Relaxed structures: Ca2Ta2O7

In Ca2Ta2O7, one Ta atom in 8 was replaced by Ag or Bi. All runs used one cell of 44 atoms, in which the atoms and the lattice relaxed.

Ag substituting for Ta in Ca2Ta2O7 (Fd-3m), 1 in 8, relaxed in r2SCAN:
{"group": "P2/m", "cell": {"a": 7.373, "b": 7.375, "c": 10.402, "beta": 90.51}, "sites": [["Ag", "1g", 0.5, 0, 0.5], ["Ca", "1a", 0, 0, 0], ["Ca", "1d", 0.5, 0, 0], ["Ca", "1f", 0, 0.5, 0.5], ["Ca", "1h", 0.5, 0.5, 0.5], ["Ca", "4o", 0.2517, 0.2466, 0.7466], ["O", "2m", 0.2424, 0, 0.5778], ["O", "2m", 0.2488, 0, 0.8766], ["O", "2m", 0.251, 0, 0.1823], ["O", "2n", 0.2481, 0.5, 0.6253], ["O", "2n", 0.2494, 0.5, 0.9324], ["O", "2n", 0.2532, 0.5, 0.3179], ["O", "4o", 0.0595, 0.307, 0.1251], ["O", "4o", 0.0616, 0.1936, 0.3758], ["O", "4o", 0.4442, 0.307, 0.1253], ["O", "4o", 0.4528, 0.2003, 0.3737], ["Ta", "1b", 0, 0.5, 0], ["Ta", "1c", 0, 0, 0.5], ["Ta", "1e", 0.5, 0.5, 0], ["Ta", "4o", 0.2532, 0.2488, 0.2518]]}

Ag substituting for Ta in Ca2Ta2O7 (Fd-3m), 1 in 8, relaxed in PBEsol:
{"group": "P2/m", "cell": {"a": 7.352, "b": 7.36, "c": 10.376, "beta": 90.6}, "sites": [["Ag", "1g", 0.5, 0, 0.5], ["Ca", "1a", 0, 0, 0], ["Ca", "1d", 0.5, 0, 0], ["Ca", "1f", 0, 0.5, 0.5], ["Ca", "1h", 0.5, 0.5, 0.5], ["Ca", "4o", 0.2518, 0.2462, 0.7462], ["O", "2m", 0.2427, 0, 0.5785], ["O", "2m", 0.2487, 0, 0.8766], ["O", "2m", 0.2511, 0, 0.1818], ["O", "2n", 0.2481, 0.5, 0.6253], ["O", "2n", 0.2493, 0.5, 0.9319], ["O", "2n", 0.2538, 0.5, 0.3185], ["O", "4o", 0.0595, 0.3066, 0.1251], ["O", "4o", 0.0614, 0.194, 0.3759], ["O", "4o", 0.4449, 0.3066, 0.1254], ["O", "4o", 0.4544, 0.2008, 0.3738], ["Ta", "1b", 0, 0.5, 0], ["Ta", "1c", 0, 0, 0.5], ["Ta", "1e", 0.5, 0.5, 0], ["Ta", "4o", 0.2538, 0.2487, 0.252]]}

Bi substituting for Ta in Ca2Ta2O7 (Fd-3m), 1 in 8, relaxed in r2SCAN:
{"group": "P2/m", "cell": {"a": 7.408, "b": 7.399, "c": 10.473, "beta": 90.11}, "sites": [["Bi", "1c", 0, 0, 0.5], ["Ca", "1a", 0, 0, 0], ["Ca", "1d", 0.5, 0, 0], ["Ca", "1f", 0, 0.5, 0.5], ["Ca", "1h", 0.5, 0.5, 0.5], ["Ca", "4o", 0.2488, 0.2511, 0.7517], ["O", "2m", 0.2494, 0, 0.1844], ["O", "2m", 0.25, 0, 0.8769], ["O", "2m", 0.2577, 0, 0.5784], ["O", "2n", 0.2502, 0.5, 0.9332], ["O", "2n", 0.253, 0.5, 0.6255], ["O", "2n", 0.2549, 0.5, 0.3147], ["O", "4o", 0.0509, 0.2063, 0.3706], ["O", "4o", 0.0588, 0.3079, 0.1237], ["O", "4o", 0.4357, 0.1907, 0.3767], ["O", "4o", 0.4426, 0.3076, 0.1246], ["Ta", "1b", 0, 0.5, 0], ["Ta", "1e", 0.5, 0.5, 0], ["Ta", "1g", 0.5, 0, 0.5], ["Ta", "4o", 0.2508, 0.2508, 0.2487]]}

Bi substituting for Ta in Ca2Ta2O7 (Fd-3m), 1 in 8, relaxed in PBEsol:
{"group": "P2/m", "cell": {"a": 7.392, "b": 7.386, "c": 10.454, "beta": 90.08}, "sites": [["Bi", "1c", 0, 0, 0.5], ["Ca", "1a", 0, 0, 0], ["Ca", "1d", 0.5, 0, 0], ["Ca", "1f", 0, 0.5, 0.5], ["Ca", "1h", 0.5, 0.5, 0.5], ["Ca", "4o", 0.2482, 0.251, 0.7517], ["O", "2m", 0.2492, 0, 0.1843], ["O", "2m", 0.2501, 0, 0.8771], ["O", "2m", 0.2584, 0, 0.5803], ["O", "2n", 0.2502, 0.5, 0.9329], ["O", "2n", 0.2534, 0.5, 0.6256], ["O", "2n", 0.2554, 0.5, 0.3149], ["O", "4o", 0.0491, 0.2084, 0.3702], ["O", "4o", 0.0583, 0.3074, 0.1236], ["O", "4o", 0.435, 0.1909, 0.377], ["O", "4o", 0.4428, 0.3073, 0.1246], ["Ta", "1b", 0, 0.5, 0], ["Ta", "1e", 0.5, 0.5, 0], ["Ta", "1g", 0.5, 0, 0.5], ["Ta", "4o", 0.2506, 0.2509, 0.2487]]}
